Computed properties of CaLa2HfO6 (R3)

The starting structure is a calculated one from the Alexandria database (agm004954099).

Method
We optimised the atoms and lattice with plane-wave PBEsol in our DFT code, keeping the symmetry. We then ran the hybrid HSE06 (our DFT code) and the hybrid revPBE0+SOC (our DFT code) on the result.

Computing times, on virtual CPUs of a shared AMD EPYC server
Method | k-points | One run
PBEsol (our DFT code) | 6×6×6 | 42 s on 1 CPU
r2SCAN (our DFT code) | 6×6×6 | 39 s on 1 CPU
revPBE0+SOC (our DFT code) | 3×3×3 | 2.5 min on 2 CPUs
HSE06 (our DFT code) | 3×3×3 | 32 s on 1 CPU
HSE06+BSE (VASP) | 5×5×5 | not given
One run is the wall time to compute the 10-atom cell from scratch, at fixed geometry with those k-points, plus any analysis of its bands, orbitals and charges, which differs between methods. The time of a method with +BSE in its name includes its semilocal bands and screening, but not the run whose gap it borrows.

revPBE0 is a global hybrid on revPBE. revPBE0 typically makes a semiconductor's gap 0.6 eV too wide.

Properties
Property | Method and value
Band gap (eV) | PBEsol gives 4.43, HSE06 gives 6.11, revPBE0+SOC gives 6.93
Formation energy (eV/atom) | PBEsol gives −3.435
Volume per atom (Å³) | PBEsol gives 14.60
Mean static permittivity | PBEsol gives 20.7
Bulk modulus (GPa) | PBEsol gives 114
Harmonic-mean electron mass (m_e) | PBEsol gives 0.782

In PBEsol the gap is indirect; the valence edge is mainly O p. r2SCAN in our DFT code disagrees on the harmonic-mean electron mass, giving 1.023 m_e. LDA in the program GPAW has no result, as it didn't converge within the allowed steps.

Stability
At 0 K, PBEsol finds no imaginary vibration at the zone centre.

Structure
data_CaLa2HfO6
_symmetry_space_group_name_H-M 'R3'
_symmetry_Int_Tables_number 146
_cell_length_a 5.881
_cell_length_b 5.881
_cell_length_c 14.627
_cell_angle_alpha 90
_cell_angle_beta 90
_cell_angle_gamma 120
loop_
_atom_site_label
_atom_site_fract_x
_atom_site_fract_y
_atom_site_fract_z
O1 0.0452 0.6366 0.2651
O2 0.0607 0.3322 0.104
Ca1 0 0 0.9998
La1 0 0 0.2298
La2 0 0 0.729
Hf1 0 0 0.5037

Ca has 6 O at 2.27 to 2.36 Å; La has 6 O at 2.34 to 2.58 Å; Hf has 6 O at 2.06 to 2.13 Å.